Cubic Pt4AlGa3 from first principles

This crystal was built from PdAl (Pm-3m) by replacing Pd by Pt, then replacing 75% of the Al by Ga in an ordered pattern.

Structure relaxed by r2SCAN in our DFT code. Relaxed separately: the hybrid HSE06 (our DFT code), PBEsol (our DFT code) and the machine-learned potential PET-OMat-S.

Computing times, on virtual CPUs of a shared AMD EPYC server
Method | k-points | One run
r2SCAN (our DFT code) | 9×9×9 | 30 s on 1 CPU
PBEsol (our DFT code) | 9×9×9 | 19 s on 1 CPU
rSCAN (VASP) | 9×9×9 | not given
HSE06 (our DFT code) | 7×7×7 | 38 s on 6 CPUs
PET-OMat-S | n/a | under 1 s on 1 CPU
One run is the wall time to compute the 8-atom cell from scratch, at fixed geometry with those k-points, plus any analysis of its bands, orbitals and charges, which differs between methods.

A machine-learned potential finds that this structure, once disturbed, distorts and gains at least 69 meV per atom. HSE06 tends to make a metal's bands too wide and its moments too large, so a GGA is often nearer to measurement. The density of states is a broadened average over interpolated bands, and can be 20% or more from the value at the Fermi level itself.

Property | r2SCAN | HSE06 | PBEsol | PET-OMat-S
Formation energy (eV/atom) | −0.604 | −0.748 | −0.598 | −0.577
Volume per atom (Å³) | 14.72 | 14.72 | 14.60 | 15.20
Bulk modulus (GPa) | n/a | n/a | 194 | n/a
Density of states within 0.4 eV of E_F (states/eV per atom) | 0.38 | 0.31 | 0.42 | n/a

It has no band gap in r2SCAN, and the states at the Fermi level are mainly Pt d and Ga p. It has none in HSE06 either. RPA@r2SCAN in the program VASP has no result, as it didn't converge within the allowed steps.

At 0 K, r2SCAN finds a vibration that is very soft or unstable.

data_Pt4AlGa3
_symmetry_space_group_name_H-M 'Im-3m'
_symmetry_Int_Tables_number 229
_cell_length_a 6.175
_cell_length_b 6.175
_cell_length_c 6.175
_cell_angle_alpha 90
_cell_angle_beta 90
_cell_angle_gamma 90
loop_
_atom_site_label
_atom_site_fract_x
_atom_site_fract_y
_atom_site_fract_z
Ga1 0 0 0.5
Al1 0 0 0
Pt1 0.25 0.25 0.25